Relaxed structures: ScCu2InO4

Biaxial strain was applied to ScCu2InO4 in the (0001) plane. Positive strain is tensile. The atoms and the rest of the lattice relaxed, so that the only stress is the imposed one.

ScCu2InO4 (P-3m1), -1% biaxial strain in the (0001) plane, relaxed in PBE (VASP):
{"group": "P-3m1", "cell": {"a": 3.269, "c": 11.651}, "sites": [["Cu", "2d", "1/3", "2/3", 0.2551], ["In", "1a", 0, 0, 0], ["O", "2d", "1/3", "2/3", 0.0956], ["O", "2d", "1/3", "2/3", 0.4131], ["Sc", "1b", 0, 0, 0.5]]}

ScCu2InO4 (P-3m1), -2% biaxial strain in the (0001) plane, relaxed in PBE (VASP):
{"group": "P-3m1", "cell": {"a": 3.236, "c": 11.717}, "sites": [["Cu", "2d", "1/3", "2/3", 0.2552], ["In", "1a", 0, 0, 0], ["O", "2d", "1/3", "2/3", 0.0964], ["O", "2d", "1/3", "2/3", 0.4124], ["Sc", "1b", 0, 0, 0.5]]}

ScCu2InO4 (P-3m1), -3% biaxial strain in the (0001) plane, relaxed in PBE (VASP):
{"group": "P-3m1", "cell": {"a": 3.203, "c": 11.784}, "sites": [["Cu", "2d", "1/3", "2/3", 0.2552], ["In", "1a", 0, 0, 0], ["O", "2d", "1/3", "2/3", 0.0973], ["O", "2d", "1/3", "2/3", 0.4117], ["Sc", "1b", 0, 0, 0.5]]}

ScCu2InO4 (P-3m1), -3% biaxial strain in the (0001) plane, other dimensions held, relaxed in PBE (VASP):
{"group": "P-3m1", "cell": {"a": 3.203, "c": 11.585}, "sites": [["Cu", "2d", "1/3", "2/3", 0.2552], ["In", "1a", 0, 0, 0], ["O", "2d", "1/3", "2/3", 0.0966], ["O", "2d", "1/3", "2/3", 0.4123], ["Sc", "1b", 0, 0, 0.5]]}
